Computed properties of LaGa6 (P4/mmm)

LaGa6 was modelled from SrGa6 (P4/mmm; itself a constructed crystal) by replacing Sr by La.

How was it computed?
The geometry is from r2SCAN (our DFT code, 500 eV cutoff) under symmetry constraints. Values from the hybrid HSE06 (our DFT code), PBEsol (our DFT code) and the machine-learned potential PET-MAD-S 1.6 follow a separate relaxation.

Computing times, on virtual CPUs of a shared Intel Xeon server
Method | k-points | One run
r2SCAN (our DFT code) | 9×9×5 | 50 s on 1 CPU
r2SCAN (VASP) | 9×9×5 | not given
PBEsol (our DFT code) | 9×9×5 | 35 s on 1 CPU
r2SCAN+SOC (our DFT code) | 9×9×5 | 2.3 min on 1 CPU
HSEsol (our DFT code) | 7×7×4 | 54 s on 4 CPUs
HSE06 (our DFT code) | 7×7×4 | 60 s on 4 CPUs
PET-MAD-S 1.6 | n/a | under 1 s on 1 CPU
One run is the wall time to compute the 7-atom cell from scratch, at fixed geometry with those k-points, plus any analysis of its bands, orbitals and charges, which differs between methods.

A machine-learned potential finds that this structure, once disturbed, distorts and gains at least 11 meV per atom. HSE06 tends to make a metal's bands too wide and its moments too large, so a GGA is often nearer to measurement. The density of states is a broadened average over interpolated bands, and can be 20% or more from the value at the Fermi level itself.

What does the calculation predict?
Method | Formation energy (eV/atom) | Volume per atom (Å³) | Density of states at E_F (states/eV per atom) | Highest phonon at Γ (cm⁻¹)
r2SCAN | −0.406 | 20.32 | 0.19 | n/a
HSE06 | −0.419 | 20.47 | 0.16 | 276
PBEsol | −0.385 | 19.80 | 0.20 | 273
PET-MAD-S 1.6 | −0.414 | 20.37 | n/a | 259

It has no band gap in r2SCAN, and the states at the Fermi level are mainly Ga p and La d. It has none in HSEsol or HSE06 either.

What has been measured?
A sample of this composition has been made, with a cell that fits P4/nbm (Lu et al., 1982).

What is known of its stability?
At 0 K, PBEsol finds it unstable, with imaginary vibration at the zone centre (down to 57i cm⁻¹).

Where are the atoms?
The crystal is tetragonal (P4/mmm). Its primitive cell in fractional coordinates:
a, b, c = 4.299, 4.299, 7.694 Å; α, β, γ = 90°, 90°, 90°
Ga 0.5 0.5 0.1603
Ga 0.5 0.5 0.8397
Ga 0 0.5 0.3411
Ga 0 0.5 0.6589
Ga 0.5 0 0.3411
Ga 0.5 0 0.6589
La 0 0 0